Relaxed structures: Ge4SSe2Te

One point defect at a time was put into Ge4SSe2Te: Ge vacancy (next to 2 Se and 1 Te); S-on-Se antisite (site 1 of 2). The perfect cell has 32 atoms. Its lattice was held, and the atoms relaxed.

Ge4SSe2Te (Pm), relaxed in rVV10:
{"group": "Pm", "cell": {"a": 4.57, "b": 3.977, "c": 11.349, "beta": 90.66}, "sites": [["Ge", "1a", 0.637, 0, 0.3828], ["Ge", "1a", 0.8585, 0, 0.8693], ["Ge", "1b", 0.0773, 0.5, 0.1308], ["Ge", "1b", 0.3919, 0.5, 0.6324], ["S", "1b", 0.5122, 0.5, 0.8432], ["Se", "1a", 0.01, 0, 0.6464], ["Se", "1b", 0.0121, 0.5, 0.3583], ["Te", "1a", 0.501, 0, 0.1368]]}

A neutral Ge vacancy (next to 2 Se and 1 Te) in Ge4SSe2Te (Pm), 32-atom cell, relaxed in rVV10:
31
Lattice="-4.5697 7.9532 0.0272 -4.5697 -7.9532 0.0272 4.506 0 11.3217" pbc="T T T"
Te -2.373 0 1.449
Ge -4.091 -6.07 1.481
Te -2.242 -3.998 1.462
Te -2.242 3.998 1.462
Ge -4.091 6.07 1.481
Ge -4.238 -2.032 1.777
Ge -4.238 2.032 1.777
Te -6.739 0 2.078
Se 0.01 -1.941 4.019
Se 0.01 1.941 4.019
Se -4.436 -2.098 4.221
Ge -1.743 0 4.24
Se -4.436 2.098 4.221
Ge -1.66 -3.952 4.291
Ge -1.66 3.952 4.291
Ge -2.838 -5.973 7.139
Ge -2.838 5.973 7.139
Ge -2.869 -1.976 7.201
Ge -2.869 1.976 7.201
Se -0.039 -3.967 7.284
Se -4.633 0 7.309
Se -0.037 0 7.308
Se -0.039 3.967 7.284
S 2.264 -1.997 9.512
S 2.264 1.997 9.512
S -2.317 -1.97 9.598
S -2.317 1.97 9.598
Ge -0.72 -3.982 9.808
Ge -0.716 0 9.839
Ge 3.862 0 9.769
Ge -0.72 3.982 9.808

A neutral S-on-Se antisite (site 1 of 2) in Ge4SSe2Te (Pm), 32-atom cell, relaxed in rVV10:
32
Lattice="-4.5697 7.9532 0.0272 -4.5697 -7.9532 0.0272 4.506 0 11.3217" pbc="T T T"
Ge -4.224 -5.966 1.525
Ge -4.226 -1.989 1.514
Ge -4.226 1.989 1.514
Ge -4.224 5.966 1.525
Te -2.289 -3.977 1.567
Te -6.857 0 1.583
Te -2.291 0 1.586
Te -2.289 3.977 1.567
Se -4.543 -1.989 4.096
Se 0.029 -1.985 4.085
Se -4.543 1.989 4.096
Se 0.029 1.985 4.085
Ge -1.689 -3.975 4.355
Ge -6.263 0 4.371
Ge -1.688 0 4.368
Ge -1.689 3.975 4.355
Ge -2.817 -1.996 7.175
Ge 1.693 -1.908 7.172
Ge 1.693 1.908 7.172
Ge -2.817 1.996 7.175
Se 0.002 -3.97 7.328
Se 0.002 3.97 7.328
Se -4.561 0 7.37
S 0.053 0 7.421
S -2.246 -1.982 9.555
S 2.274 -1.975 9.556
S -2.246 1.982 9.555
S 2.274 1.975 9.556
Ge -0.633 0 9.805
Ge 3.862 0 9.846
Ge -0.702 -3.982 9.851
Ge -0.702 3.982 9.851
